Relaxed structures: HgSe

Biaxial strain was applied to HgSe in the (10-10) plane. Positive strain is tensile. The atoms and the rest of the lattice relaxed, so that the only stress is the imposed one.

HgSe (P3121), relaxed in PBEsol (VASP):
{"group": "P3_121", "cell": {"a": 4.262, "c": 9.69}, "sites": [["Hg", "3a", 0, 0.6698, "2/3"], ["Se", "3b", 0, 0.5292, "1/6"]]}

HgSe (P3121), relaxed in r2SCAN+D3(BJ) (VASP):
{"group": "P3_121", "cell": {"a": 4.319, "c": 9.815}, "sites": [["Hg", "3a", 0, 0.6976, "2/3"], ["Se", "3b", 0, 0.5123, "1/6"]]}

HgSe (P3121), +1.5% biaxial strain in the (10-10) plane, relaxed in PBEsol (VASP) (doubtful):
{"group": "C2", "cell": {"a": 7.274, "b": 4.326, "c": 9.835, "beta": 90.78}, "sites": [["Hg", "2a", 0, 0.3273, 0], ["Hg", "4c", 0.1613, 0.8397, 0.6674], ["Se", "2b", 0, 0.478, 0.5], ["Se", "4c", 0.236, 0.7577, 0.166]]}

HgSe (P3121), +1.5% biaxial strain in the (10-10) plane, relaxed in r2SCAN+D3(BJ) (VASP):
{"group": "C2", "cell": {"a": 7.38, "b": 4.384, "c": 9.962, "beta": 90.87}, "sites": [["Hg", "2a", 0, 0.2956, 0], ["Hg", "4c", 0.1468, 0.8549, 0.6673], ["Se", "2b", 0, 0.4965, 0.5], ["Se", "4c", 0.2447, 0.749, 0.1655]]}

HgSe (P3121), +3% biaxial strain in the (10-10) plane, relaxed in PBEsol (VASP):
{"group": "C2", "cell": {"a": 7.178, "b": 4.39, "c": 9.981, "beta": 91.63}, "sites": [["Hg", "2a", 0, 0.3232, 0], ["Hg", "4c", 0.156, 0.8463, 0.6678], ["Se", "2b", 0, 0.4865, 0.5], ["Se", "4c", 0.2365, 0.7489, 0.1648]]}

HgSe (P3121), +3% biaxial strain in the (10-10) plane, relaxed in r2SCAN+D3(BJ) (VASP):
{"group": "C2", "cell": {"a": 7.284, "b": 4.449, "c": 10.111, "beta": 91.74}, "sites": [["Hg", "2a", 0, 0.2886, 0], ["Hg", "4c", 0.1422, 0.8613, 0.6678], ["Se", "2b", 0, 0.506, 0.5], ["Se", "4c", 0.2455, 0.7414, 0.1641]]}

HgSe (P3121), +4.5% biaxial strain in the (10-10) plane, relaxed in PBEsol (VASP) (doubtful):
{"group": "C2", "cell": {"a": 7.094, "b": 4.454, "c": 10.127, "beta": 92.47}, "sites": [["Hg", "2a", 0, 0.3173, 0], ["Hg", "4c", 0.1503, 0.8538, 0.6682], ["Se", "2b", 0, 0.4966, 0.5], ["Se", "4c", 0.2369, 0.7393, 0.163]]}

HgSe (P3121), +4.5% biaxial strain in the (10-10) plane, relaxed in r2SCAN+D3(BJ) (VASP):
{"group": "C2", "cell": {"a": 7.198, "b": 4.513, "c": 10.259, "beta": 92.54}, "sites": [["Hg", "2b", 0, 0.2803, 0.5], ["Hg", "4c", 0.1373, 0.868, 0.1682], ["Se", "2a", 0, 0.5164, 0], ["Se", "4c", 0.2463, 0.7337, 0.6626]]}

HgSe (P3121), +4.5% biaxial strain in the (10-10) plane, other dimensions held, relaxed in PBEsol (VASP):
{"group": "C2", "cell": {"a": 7.382, "b": 4.454, "c": 10.126, "beta": 90.0}, "sites": [["Hg", "2b", 0, 0.71, 0.5], ["Hg", "4c", 0.1442, 0.1401, 0.8337], ["Se", "2a", 0, 0.4903, 0], ["Se", "4c", 0.2462, 0.2597, 0.3332]]}

HgSe (P3121), +4.5% biaxial strain in the (10-10) plane, other dimensions held, relaxed in r2SCAN+D3(BJ) (VASP):
{"group": "C2", "cell": {"a": 7.481, "b": 4.513, "c": 10.256, "beta": 90.0}, "sites": [["Hg", "2b", 0, 0.7406, 0.5], ["Hg", "4c", 0.1317, 0.1269, 0.8339], ["Se", "2a", 0, 0.4735, 0], ["Se", "4c", 0.2449, 0.7661, 0.667]]}
